Relaxed structures: Ba3Si2As4

In Ba3Si2As4, one As atom in 16 (next to 2 Si) was replaced by P, Sb or Pb. All runs used one cell of 36 atoms, in which the atoms and the lattice relaxed.

Ba3Si2As4 (C2/c), relaxed in HSE06:
{"group": "C2/c", "cell": {"a": 9.606, "b": 17.561, "c": 7.767, "beta": 122.61}, "sites": [["As", "8f", 0.2393, 0.4267, 0.2548], ["As", "8f", 0.247, 0.1984, 0.2979], ["Ba", "4e", 0, 0.0574, 0.25], ["Ba", "4e", 0, 0.1901, 0.75], ["Ba", "4e", 0, 0.4355, 0.75], ["Si", "8f", 0.1476, 0.3181, 0.3434]]}

Ba3Si2As4 (C2/c), relaxed in PBEsol:
{"group": "C2/c", "cell": {"a": 9.488, "b": 17.388, "c": 7.669, "beta": 122.62}, "sites": [["As", "8f", 0.2406, 0.4289, 0.2542], ["As", "8f", 0.2455, 0.1977, 0.2918], ["Ba", "4e", 0, 0.0571, 0.25], ["Ba", "4e", 0, 0.1897, 0.75], ["Ba", "4e", 0, 0.434, 0.75], ["Si", "8f", 0.1491, 0.319, 0.3441]]}

Ba3Si2As4 (C2/c), relaxed in r2SCAN:
{"group": "C2/c", "cell": {"a": 9.618, "b": 17.572, "c": 7.77, "beta": 122.62}, "sites": [["As", "8f", 0.2392, 0.4267, 0.2548], ["As", "8f", 0.2467, 0.1982, 0.2969], ["Ba", "4e", 0, 0.0571, 0.25], ["Ba", "4e", 0, 0.1904, 0.75], ["Ba", "4e", 0, 0.4351, 0.75], ["Si", "8f", 0.1478, 0.3182, 0.3432]]}

Ba3Si2As4 (C2/c), relaxed in HISS:
{"group": "C2/c", "cell": {"a": 9.592, "b": 17.514, "c": 7.757, "beta": 122.62}, "sites": [["As", "8f", 0.2389, 0.4261, 0.2551], ["As", "8f", 0.2472, 0.1987, 0.2996], ["Ba", "4e", 0, 0.0569, 0.25], ["Ba", "4e", 0, 0.1903, 0.75], ["Ba", "4e", 0, 0.4355, 0.75], ["Si", "8f", 0.1472, 0.3179, 0.3432]]}

P substituting for As (next to 2 Si) in Ba3Si2As4 (C2/c), 1 in 16, relaxed in HSE06:
36
Lattice="-9.5934 0.0037 0.0148 -4.8001 8.769 0.0118 -1.2611 -0.006 -13.07" pbc="T T T"
Si -12.923 5.562 -12.018
As -4.486 3.46 -11.744
Ba -2.271 1.021 -11.435
Ba -7.107 1.113 -11.422
Ba -7.13 5.4 -11.399
As -14.185 7.462 -11.437
As -9.629 7.457 -11.403
P -9.768 3.522 -11.047
Si -10.862 5.535 -10.803
Si -10.198 3.212 -8.804
As -11.349 5.297 -8.453
As -1.842 1.292 -8.215
Ba -4.375 3.33 -8.164
Ba -9.178 7.77 -8.165
As -6.902 1.288 -8.133
Ba -13.979 7.635 -8.143
As -7.001 5.296 -7.849
Si -8.154 3.197 -7.561
Si -7.499 5.582 -5.505
As -8.645 3.483 -5.213
Ba -6.476 1.009 -4.893
Ba -1.666 1.138 -4.908
Ba -11.266 5.44 -4.879
As -8.746 7.491 -4.925
As -13.788 7.488 -4.843
As -4.301 3.477 -4.584
Si -5.446 5.578 -4.284
Si -4.788 3.188 -2.237
As -5.932 5.287 -1.936
As -6.041 1.285 -1.649
As -1.473 1.287 -1.603
Ba -8.553 3.342 -1.584
Ba -8.551 7.642 -1.623
Ba -13.357 7.758 -1.605
As -11.182 5.29 -1.3
Si -2.733 3.187 -1.02

P substituting for As (next to 2 Si) in Ba3Si2As4 (C2/c), 1 in 16, relaxed in PBEsol:
36
Lattice="-9.4745 0.0029 0.0162 -4.7399 8.6829 0.0102 -1.2433 -0.0027 -12.9044" pbc="T T T"
Si -12.772 5.525 -11.871
As -4.44 3.416 -11.559
Ba -2.246 1.007 -11.291
Ba -7.027 1.139 -11.273
Ba -7.041 5.358 -11.263
As -14.023 7.429 -11.289
As -9.499 7.428 -11.262
P -9.633 3.474 -10.945
Si -10.713 5.498 -10.663
Si -10.077 3.164 -8.697
As -11.214 5.257 -8.308
As -1.829 1.242 -8.108
Ba -4.319 3.292 -8.062
Ba -9.061 7.699 -8.062
As -6.798 1.236 -8.028
Ba -13.802 7.533 -8.039
As -6.901 5.257 -7.788
Si -8.039 3.149 -7.457
Si -7.416 5.545 -5.44
As -8.546 3.438 -5.105
As -8.651 7.459 -4.861
Ba -6.395 0.997 -4.827
Ba -1.644 1.155 -4.845
Ba -11.124 5.395 -4.816
As -13.602 7.454 -4.785
As -4.235 3.432 -4.566
Si -5.365 5.54 -4.227
Si -4.739 3.141 -2.215
As -5.868 5.247 -1.875
As -5.978 1.234 -1.623
As -1.44 1.235 -1.588
Ba -8.445 7.541 -1.604
Ba -13.19 7.686 -1.585
Ba -8.446 3.302 -1.549
As -11.033 5.251 -1.323
Si -2.688 3.139 -1.005

P substituting for As (next to 2 Si) in Ba3Si2As4 (C2/c), 1 in 16, relaxed in r2SCAN:
36
Lattice="-9.6051 0.003 0.0131 -4.8053 8.7743 0.0111 -1.2649 -0.0064 -13.0742" pbc="T T T"
Si -12.942 5.566 -12.023
As -4.492 3.457 -11.742
Ba -2.279 1.012 -11.44
Ba -7.119 1.122 -11.427
Ba -7.138 5.396 -11.406
As -14.203 7.465 -11.443
As -9.642 7.461 -11.407
P -9.782 3.518 -11.058
Si -10.874 5.54 -10.808
Si -10.214 3.211 -8.807
As -11.365 5.304 -8.451
As -1.846 1.293 -8.218
Ba -4.382 3.339 -8.168
Ba -9.19 7.779 -8.168
As -6.912 1.288 -8.137
Ba -13.997 7.632 -8.147
As -7.011 5.303 -7.858
Si -8.164 3.196 -7.565
Si -7.51 5.588 -5.506
As -8.656 3.481 -5.208
Ba -6.485 1.004 -4.895
Ba -1.669 1.145 -4.91
Ba -11.28 5.436 -4.881
As -8.757 7.496 -4.928
As -13.806 7.493 -4.847
As -4.307 3.475 -4.592
Si -5.451 5.584 -4.286
Si -4.795 3.188 -2.238
As -5.939 5.294 -1.931
As -6.047 1.285 -1.651
As -1.476 1.287 -1.605
Ba -8.564 3.35 -1.587
Ba -8.561 7.639 -1.625
Ba -13.372 7.768 -1.608
As -11.195 5.297 -1.308
Si -2.734 3.186 -1.022

P substituting for As (next to 2 Si) in Ba3Si2As4 (C2/c), 1 in 16, relaxed in HISS:
36
Lattice="-9.579 0.0036 0.0165 -4.7928 8.7459 0.0129 -1.2569 -0.0065 -13.0525" pbc="T T T"
Si -12.899 5.543 -11.999
As -4.471 3.454 -11.739
Ba -2.266 1.009 -11.419
Ba -7.094 1.109 -11.407
Ba -7.117 5.381 -11.38
As -14.157 7.431 -11.421
As -9.617 7.426 -11.384
P -9.758 3.515 -11.019
Si -10.847 5.518 -10.787
Si -10.179 3.207 -8.788
As -11.326 5.28 -8.45
As -1.835 1.3 -8.205
Ba -4.367 3.326 -8.151
Ba -9.163 7.758 -8.152
As -6.894 1.296 -8.12
Ba -13.956 7.615 -8.129
As -6.995 5.278 -7.826
Si -8.144 3.192 -7.551
Si -7.483 5.563 -5.495
As -8.625 3.477 -5.216
Ba -6.465 0.997 -4.885
Ba -1.663 1.133 -4.901
Ba -11.248 5.421 -4.87
As -8.728 7.46 -4.919
As -13.771 7.457 -4.833
As -4.299 3.471 -4.566
Si -5.44 5.559 -4.278
Si -4.777 3.183 -2.232
As -5.916 5.269 -1.944
As -6.027 1.292 -1.648
As -1.475 1.294 -1.599
Ba -8.54 3.337 -1.583
Ba -8.538 7.622 -1.619
Ba -13.337 7.746 -1.6
As -11.17 5.273 -1.284
Si -2.731 3.182 -1.019

Sb substituting for As (next to 2 Si) in Ba3Si2As4 (C2/c), 1 in 16, relaxed in HSE06:
36
Lattice="-9.6446 -0.0053 0.0344 -4.8175 8.8103 0.0136 -1.2412 0.0047 -13.1175" pbc="T T T"
Si -12.966 5.635 -12.059
As -4.436 3.527 -11.777
Ba -2.361 0.961 -11.473
Ba -7.053 1.128 -11.479
Ba -7.034 5.522 -11.521
As -14.196 7.56 -11.481
As -9.619 7.546 -11.387
Sb -9.704 3.439 -11.218
Si -10.93 5.686 -10.824
Si -10.287 3.172 -8.691
As -11.418 5.308 -8.477
As -1.916 1.28 -8.188
Ba -4.421 3.354 -8.187
Ba -14.046 7.692 -8.158
As -6.95 1.293 -8.144
Ba -9.224 7.781 -8.145
As -7.065 5.298 -7.852
Si -8.197 3.196 -7.534
Si -7.52 5.593 -5.496
As -8.663 3.487 -5.185
Ba -6.475 1.005 -4.904
Ba -1.689 1.115 -4.897
Ba -11.321 5.453 -4.898
As -8.78 7.495 -4.904
As -13.851 7.509 -4.848
As -4.308 3.502 -4.584
Si -5.454 5.604 -4.285
Si -4.787 3.21 -2.233
As -5.936 5.316 -1.936
As -6.035 1.293 -1.669
Ba -8.588 3.328 -1.72
As -1.497 1.29 -1.597
Ba -8.591 7.661 -1.604
Ba -13.394 7.81 -1.607
As -11.221 5.311 -1.28
Si -2.726 3.214 -1.013

Sb substituting for As (next to 2 Si) in Ba3Si2As4 (C2/c), 1 in 16, relaxed in PBEsol:
36
Lattice="-9.525 -0.0055 0.0369 -4.7575 8.7232 0.0192 -1.2218 -0.0018 -12.9508" pbc="T T T"
Si -12.813 5.59 -11.902
As -4.387 3.473 -11.583
Ba -2.32 0.945 -11.322
Ba -6.949 1.131 -11.337
Ba -6.94 5.47 -11.347
As -14.027 7.521 -11.324
As -9.476 7.501 -11.237
Sb -9.571 3.391 -11.112
Si -10.782 5.644 -10.669
Si -10.178 3.124 -8.581
As -11.292 5.267 -8.321
As -6.851 1.24 -8.05
As -1.91 1.224 -8.08
Ba -4.366 3.311 -8.078
Ba -13.872 7.586 -8.047
Ba -9.114 7.707 -8.033
As -6.968 5.258 -7.794
Si -8.086 3.147 -7.44
Si -7.434 5.55 -5.43
As -8.565 3.436 -5.088
Ba -6.394 0.985 -4.844
Ba -1.665 1.129 -4.835
Ba -11.177 5.402 -4.822
As -13.66 7.47 -4.783
As -8.68 7.456 -4.83
As -4.241 3.449 -4.561
Si -5.373 5.561 -4.223
Si -4.737 3.159 -2.205
As -5.872 5.274 -1.869
Ba -8.48 3.288 -1.706
As -5.976 1.238 -1.645
As -1.462 1.237 -1.576
Ba -8.481 7.554 -1.572
Ba -13.229 7.735 -1.578
As -11.068 5.268 -1.293
Si -2.679 3.164 -0.989

Sb substituting for As (next to 2 Si) in Ba3Si2As4 (C2/c), 1 in 16, relaxed in r2SCAN:
36
Lattice="-9.6559 -0.0045 0.0314 -4.8238 8.817 0.0126 -1.2467 0.0041 -13.1246" pbc="T T T"
Si -12.988 5.643 -12.068
As -4.448 3.526 -11.778
Ba -2.366 0.959 -11.477
Ba -7.06 1.134 -11.489
Ba -7.047 5.522 -11.524
As -14.215 7.567 -11.491
As -9.635 7.552 -11.395
Sb -9.716 3.436 -11.236
Si -10.946 5.694 -10.832
Si -10.305 3.173 -8.695
As -11.435 5.318 -8.477
As -6.961 1.294 -8.151
As -1.921 1.28 -8.191
Ba -4.429 3.364 -8.19
Ba -14.066 7.691 -8.166
Ba -9.239 7.793 -8.15
As -7.076 5.307 -7.865
Si -8.207 3.195 -7.542
Si -7.533 5.6 -5.5
As -8.676 3.485 -5.186
Ba -6.485 0.999 -4.91
Ba -1.692 1.123 -4.899
Ba -11.336 5.449 -4.903
As -13.869 7.515 -4.854
As -8.791 7.5 -4.908
As -4.315 3.499 -4.595
Si -5.461 5.611 -4.29
Si -4.796 3.209 -2.235
As -5.944 5.325 -1.932
As -6.043 1.293 -1.673
Ba -8.599 3.339 -1.729
As -1.5 1.291 -1.597
Ba -8.602 7.659 -1.606
Ba -13.411 7.822 -1.611
As -11.234 5.32 -1.291
Si -2.728 3.213 -1.015

Sb substituting for As (next to 2 Si) in Ba3Si2As4 (C2/c), 1 in 16, relaxed in HISS:
36
Lattice="-9.6303 -0.0049 0.035 -4.8107 8.788 0.0126 -1.2385 0.0066 -13.0997" pbc="T T T"
Si -12.943 5.619 -12.041
As -4.424 3.523 -11.773
Ba -2.358 0.951 -11.457
Ba -7.042 1.127 -11.462
Ba -7.024 5.506 -11.515
As -14.17 7.531 -11.467
As -9.61 7.518 -11.37
Sb -9.692 3.433 -11.192
Si -10.916 5.669 -10.812
Si -10.267 3.169 -8.677
As -11.393 5.291 -8.478
As -1.908 1.29 -8.179
Ba -4.415 3.351 -8.179
As -6.943 1.301 -8.129
Ba -14.026 7.674 -8.147
Ba -9.209 7.771 -8.134
As -7.059 5.282 -7.828
Si -8.187 3.192 -7.523
Si -7.506 5.576 -5.486
As -8.644 3.483 -5.187
Ba -6.465 0.995 -4.897
Ba -1.686 1.112 -4.89
Ba -11.304 5.436 -4.893
As -8.763 7.466 -4.899
As -13.835 7.48 -4.839
As -4.307 3.498 -4.566
Si -5.45 5.588 -4.281
Si -4.777 3.206 -2.229
As -5.922 5.3 -1.944
As -6.023 1.303 -1.668
Ba -8.577 3.325 -1.718
As -1.499 1.299 -1.593
Ba -8.58 7.644 -1.603
Ba -13.373 7.801 -1.605
As -11.211 5.294 -1.268
Si -2.725 3.21 -1.013

Pb substituting for As (next to 2 Si) in Ba3Si2As4 (C2/c), 1 in 16, spin-polarized, relaxed in HSE06:
36
Lattice="-9.6288 -0.0026 0.0625 -4.8119 8.8367 0.0232 -1.2008 0.0117 -13.135" pbc="T T T"
Si -12.899 5.687 -12.03
As -4.352 3.556 -11.765
Ba -6.977 5.543 -11.555
Ba -6.994 1.096 -11.489
As -14.18 7.591 -11.473
Ba -2.338 0.924 -11.447
As -9.54 7.611 -11.355
Pb -9.667 3.431 -11.297
Si -10.872 5.76 -10.784
Si -10.305 3.172 -8.679
As -11.4 5.342 -8.447
As -6.941 1.309 -8.152
As -1.938 1.274 -8.156
Ba -4.41 3.371 -8.185
Ba -14.019 7.724 -8.132
Ba -9.194 7.813 -8.111
As -7.058 5.309 -7.849
Si -8.2 3.205 -7.537
Si -7.491 5.604 -5.486
As -8.63 3.494 -5.181
Ba -6.439 1.008 -4.907
Ba -1.681 1.114 -4.88
Ba -11.292 5.472 -4.916
As -8.747 7.503 -4.869
As -13.817 7.537 -4.819
As -4.279 3.518 -4.566
Si -5.425 5.623 -4.277
Si -4.753 3.226 -2.216
As -5.902 5.338 -1.925
Ba -8.551 3.349 -1.797
As -6.001 1.303 -1.668
As -1.47 1.308 -1.563
Ba -8.559 7.686 -1.574
Ba -13.352 7.847 -1.583
As -11.176 5.338 -1.23
Si -2.694 3.237 -0.988

Pb substituting for As (next to 2 Si) in Ba3Si2As4 (C2/c), 1 in 16, spin-polarized, relaxed in PBEsol:
36
Lattice="-9.4998 -0.0032 0.0622 -4.7468 8.749 0.0309 -1.184 0 -12.9692" pbc="T T T"
Si -12.737 5.635 -11.871
As -4.307 3.498 -11.57
Ba -2.295 0.91 -11.294
Ba -6.896 1.104 -11.348
Ba -6.893 5.485 -11.346
As -14.01 7.54 -11.316
Pb -9.553 3.391 -11.229
As -9.399 7.572 -11.204
Si -10.716 5.72 -10.623
Si -10.182 3.12 -8.598
As -11.258 5.294 -8.289
As -6.827 1.252 -8.063
Ba -4.344 3.324 -8.065
As -1.919 1.216 -8.048
Ba -13.825 7.611 -8.022
Ba -9.077 7.741 -7.996
As -6.948 5.271 -7.793
Si -8.078 3.154 -7.464
Si -7.4 5.557 -5.423
As -8.531 3.436 -5.108
Ba -6.356 0.981 -4.849
Ba -1.656 1.125 -4.817
Ba -11.139 5.418 -4.826
As -13.617 7.493 -4.754
As -8.638 7.458 -4.791
As -4.211 3.46 -4.541
Si -5.342 5.575 -4.209
Si -4.698 3.17 -2.185
As -5.832 5.29 -1.851
Ba -8.433 3.306 -1.802
As -5.936 1.243 -1.646
Ba -13.179 7.767 -1.551
As -1.431 1.255 -1.54
Ba -8.438 7.573 -1.534
As -11.008 5.293 -1.241
Si -2.643 3.186 -0.962

Pb substituting for As (next to 2 Si) in Ba3Si2As4 (C2/c), 1 in 16, spin-polarized, relaxed in r2SCAN:
36
Lattice="-9.6383 0 0.0555 -4.8191 8.8431 0.0221 -1.2115 0.0085 -13.142" pbc="T T T"
Si -12.927 5.694 -12.044
As -4.374 3.553 -11.769
Ba -2.346 0.925 -11.455
Ba -7.007 1.105 -11.501
Ba -7.002 5.54 -11.538
As -14.207 7.595 -11.485
As -9.564 7.62 -11.366
Pb -9.687 3.43 -11.324
Si -10.894 5.768 -10.799
Si -10.318 3.171 -8.689
As -11.416 5.349 -8.452
As -6.95 1.309 -8.162
As -1.941 1.272 -8.162
Ba -4.417 3.379 -8.187
Ba -14.038 7.721 -8.144
Ba -9.213 7.825 -8.119
As -7.067 5.319 -7.864
Si -8.208 3.205 -7.549
Si -7.505 5.611 -5.493
As -8.645 3.492 -5.188
Ba -6.451 1.001 -4.914
Ba -1.684 1.121 -4.884
Ba -11.307 5.469 -4.914
As -8.759 7.508 -4.875
As -13.835 7.543 -4.828
As -4.289 3.514 -4.579
Si -5.434 5.628 -4.281
Si -4.765 3.223 -2.22
As -5.912 5.344 -1.921
Ba -8.562 3.359 -1.808
As -6.01 1.301 -1.675
As -1.475 1.309 -1.566
Ba -8.571 7.682 -1.576
Ba -13.373 7.858 -1.589
As -11.191 5.348 -1.246
Si -2.699 3.236 -0.992

Pb substituting for As (next to 2 Si) in Ba3Si2As4 (C2/c), 1 in 16, spin-polarized, relaxed in HISS:
36
Lattice="-9.6153 -0.0012 0.0627 -4.8065 8.814 0.0221 -1.1987 0.0137 -13.1159" pbc="T T T"
Si -12.879 5.669 -12.012
As -4.343 3.55 -11.761
Ba -6.97 5.526 -11.552
Ba -6.984 1.097 -11.471
As -14.153 7.561 -11.458
Ba -2.331 0.917 -11.432
Pb -9.652 3.425 -11.262
As -9.533 7.581 -11.339
Si -10.86 5.739 -10.774
Si -10.283 3.17 -8.661
As -11.377 5.326 -8.448
Ba -4.405 3.368 -8.177
As -6.935 1.318 -8.135
As -1.93 1.285 -8.148
Ba -14.002 7.707 -8.121
Ba -9.181 7.802 -8.102
As -7.052 5.294 -7.823
Si -8.189 3.203 -7.522
Si -7.478 5.589 -5.476
As -8.613 3.492 -5.18
Ba -6.431 1 -4.898
Ba -1.678 1.113 -4.874
Ba -11.277 5.457 -4.913
As -8.731 7.476 -4.866
As -13.803 7.509 -4.81
As -4.279 3.515 -4.548
Si -5.422 5.607 -4.272
Si -4.746 3.222 -2.212
As -5.89 5.322 -1.933
Ba -8.544 3.347 -1.786
As -5.991 1.313 -1.667
As -1.474 1.315 -1.56
Ba -8.551 7.669 -1.574
Ba -13.334 7.839 -1.581
As -11.171 5.322 -1.22
Si -2.696 3.232 -0.99
